Relaxed structures from a DFT study of Sb on La's site in La2O3 (P-3m1)

They can include metastable forms and reference structures, such as a clean host or a free molecule. Learned potentials proposed many of the starting structures, and made any amorphous part.

A periodic cell (La23O36Sb, charge +1, net moment 1 μB), relaxed in DD-RSH-CAM:
60
Lattice="7.8705 0 -6.1266 -3.9353 6.8161 -6.1266 3.9353 6.8161 6.1266" pbc="T T T"
O 5.916 5.766 -8.397
O 3.948 9.096 -8.393
O 1.941 5.783 -8.319
La 3.947 4.549 -7.65
La 5.914 7.923 -7.545
La 1.952 7.976 -7.545
O 5.666 3.677 -6.219
O 7.783 13.296 -6.222
O 2.031 3.447 -6.112
O 7.795 6.753 -6.082
O -0.005 6.933 -6.082
O 3.992 6.904 -6.146
O 2.031 10.15 -6.148
O 5.821 10.227 -6.146
La 3.944 2.363 -4.658
La -2.026 5.643 -4.658
La 1.927 5.691 -4.557
La 5.892 5.66 -4.609
La 7.903 9.047 -4.557
La 0.001 9.128 -4.61
La 3.947 9.094 -4.562
La 5.947 12.495 -4.611
Sb 7.882 2.28 -4.231
O 6.176 1.316 -4.059
O 7.903 4.239 -4.058
O -2.236 8.099 -4.058
O -0.035 4.542 -3.974
O 3.909 4.594 -3.93
O 5.908 7.948 -3.935
O 1.973 7.97 -3.936
O 7.864 11.312 -3.932
O 3.959 11.365 -3.937
O 4.016 2.238 -2.27
O 9.781 5.649 -2.27
O 1.916 5.702 -2.159
O 6.016 5.673 -2.189
O -0.053 9.015 -2.192
O 7.901 9.035 -2.159
O 2.022 12.552 -2.161
O 0.012 2.279 -2.143
O 3.946 9.096 -2.121
La 2.013 1.204 -1.507
La -0.057 4.55 -1.508
La 3.944 4.553 -1.522
La 5.923 7.944 -1.533
La 9.885 7.9 -1.508
La 1.96 7.961 -1.533
La 0.014 11.369 -1.523
La 3.956 11.383 -1.533
La 7.913 4.568 -1.418
O 2.326 3.499 -0.095
O 3.945 6.765 0.014
O 7.988 6.783 0.042
O 1.927 10.261 0.015
La 2.054 5.648 1.468
La 3.947 9.095 1.525
La 5.945 5.73 1.569
O 4.004 4.562 2.195
O 2.009 7.923 2.152
O 5.931 8.003 2.151

A periodic cell (La23O36Sb), relaxed in DD-RSH-CAM:
60
Lattice="7.8705 0 -6.1266 -3.9353 6.8161 -6.1266 3.9353 6.8161 6.1266" pbc="T T T"
O 3.948 9.097 -8.492
O 5.919 5.725 -8.357
O 1.939 5.752 -8.307
La 3.937 4.544 -7.645
La 5.898 7.941 -7.614
La 1.975 7.983 -7.619
O 5.629 3.665 -6.188
O 3.954 6.935 -6.179
O 2.075 10.162 -6.181
O 5.816 10.187 -6.177
O 7.81 13.267 -6.193
O 1.987 3.45 -6.124
O 7.831 6.769 -6.092
O -0.014 6.891 -6.086
La 3.966 2.344 -4.627
La -2.017 5.67 -4.626
La 1.927 5.694 -4.566
La 5.916 5.658 -4.602
La 7.897 9.047 -4.565
La -0.015 9.106 -4.601
La 3.948 9.096 -4.589
La 5.94 12.519 -4.602
Sb 7.883 2.28 -4.373
O 6.077 1.255 -3.998
O 7.897 4.359 -3.995
O -0.025 4.543 -3.951
O -2.131 8.041 -3.995
O 3.91 4.599 -3.929
O 5.912 7.949 -3.942
O 1.973 7.965 -3.942
O 7.86 11.311 -3.932
O 3.957 11.369 -3.943
O 3.978 2.257 -2.232
O 1.917 5.698 -2.159
O 5.989 5.69 -2.176
O 9.817 5.672 -2.233
O -0.023 9.028 -2.179
O 7.905 9.037 -2.159
O 2.019 12.553 -2.163
O 0.01 2.277 -2.14
O 3.948 9.096 -2.141
La 2 1.191 -1.486
La -0.039 4.546 -1.486
La 7.906 4.546 -1.489
La 3.944 4.563 -1.517
La 9.878 7.913 -1.484
La 1.972 7.958 -1.531
La 5.922 7.953 -1.533
La 0.024 11.364 -1.522
La 3.95 11.377 -1.531
O 2.334 3.53 -0.07
O 3.965 6.804 0.005
O 7.959 6.806 0.036
O 1.948 10.227 0.003
La 2.026 5.641 1.5
La 3.945 9.097 1.535
La 5.949 5.725 1.563
O 4.008 4.557 2.19
O 2.003 7.93 2.173
O 5.926 7.996 2.169
